Relaxed structures: BaTaO3

In BaTaO3, every Ba atom was replaced by Ca, Sr or Pb. Each began in the structure of BaTaO3, and the atoms and the lattice relaxed within its symmetry.

CaTaO3 (Pm-3m), unstable to distortion according to a learned potential, relaxed in PBE (Quantum ESPRESSO):
{"group": "Pm-3m", "cell": {"a": 4.023}, "sites": [["Ca", "1b", 0.5, 0.5, 0.5], ["O", "3d", 0, 0, 0.5], ["Ta", "1a", 0, 0, 0]]}

SrTaO3 (Pm-3m), relaxed in PBE (Quantum ESPRESSO):
{"group": "Pm-3m", "cell": {"a": 4.063}, "sites": [["O", "3d", 0, 0, 0.5], ["Sr", "1b", 0.5, 0.5, 0.5], ["Ta", "1a", 0, 0, 0]]}

PbTaO3 (Pm-3m), relaxed in PBE (Quantum ESPRESSO):
{"group": "Pm-3m", "cell": {"a": 4.084}, "sites": [["O", "3d", 0, 0, 0.5], ["Pb", "1b", 0.5, 0.5, 0.5], ["Ta", "1a", 0, 0, 0]]}

SrTaO3 (Pm-3m), held on the lattice of BaTaO3, relaxed in PBE (Quantum ESPRESSO):
{"group": "Pm-3m", "cell": {"a": 4.124}, "sites": [["O", "3d", 0, 0, 0.5], ["Sr", "1b", 0.5, 0.5, 0.5], ["Ta", "1a", 0, 0, 0]]}
